Crystal record: Co7Ag3 (Amm2)

The starting structure is that of Co (P6_3/mmc), with 3/10 of the Co replaced by Ag in one ordered arrangement.

Structure relaxed by r2SCAN in the program VASP. Relaxed separately: PBEsol (VASP) and the machine-learned potential PET-OMat-S.

Computing times, on virtual CPUs of a shared Intel Xeon server
Method | k-points | One run
r2SCAN (VASP) | 11×7×11 | not given
PBEsol (VASP) | 11×7×11 | not given
PET-OMat-S | n/a | under 1 s on 1 CPU
PBEsol+DMFT (w2dynamics) | 14×8×14 | 36 min on 16 CPUs
One run is the wall time to compute the 10-atom cell from scratch, at fixed geometry with those k-points, plus any analysis of its bands, orbitals and charges, which differs between methods. DMFT's k-points and times are for primitive cells, which can have fewer atoms, and one run covers its bands and all the iterations of its loop.

r2SCAN tends to overstate a metal's moments. The spins were started parallel, and another order may lie lower.

{"space_group": "Amm2 (No. 38)", "abc_angstrom": [4.091, 2.686, 24.026], "angles": [90, 90, 90], "sites": [["Co", "2a", 0, 0, 0.9278], ["Co", "2b", 0.5, 0, 0.4472], ["Co", "2b", 0.5, 0, 0.8666], ["Co", "2a", 0, 0, 0.7345], ["Co", "2b", 0.5, 0, 0.2601], ["Co", "2a", 0, 0, 0.154], ["Co", "2b", 0.5, 0, 0.6767], ["Ag", "2a", 0, 0, 0.3299], ["Ag", "2a", 0, 0, 0.524], ["Ag", "2b", 0.5, 0, 0.0791]]}

At 0 K, PET-OMat-S finds no imaginary vibration in a supercell of 80 atoms. In r2SCAN it is unstable against its elements.

Property | Method and value
Formation energy (eV/atom) | r2SCAN gives 0.284, PBEsol gives 0.302, PET-OMat-S gives 0.291
Spin moment per atom (μB) | r2SCAN gives 1.32, PBEsol gives 1.15
Volume per atom (Å³) | r2SCAN gives 13.20, PBEsol gives 12.47, PET-OMat-S gives 13.21
Bulk modulus (GPa) | PET-OMat-S gives 124

It has no band gap in r2SCAN, and the states at the Fermi level are mainly Co d. Dynamical mean-field theory (PBEsol+DMFT in w2dynamics; U = 7.3 eV and J = 0.88 eV on Co d) describes the paramagnet at 600 K. Such results depend on U and J. The paramagnet is a metal whose quasiparticles are damped, so its mass enhancement is rough. It has a mass enhancement of 3.5 and unscreened d moments of up to 1.3 μB.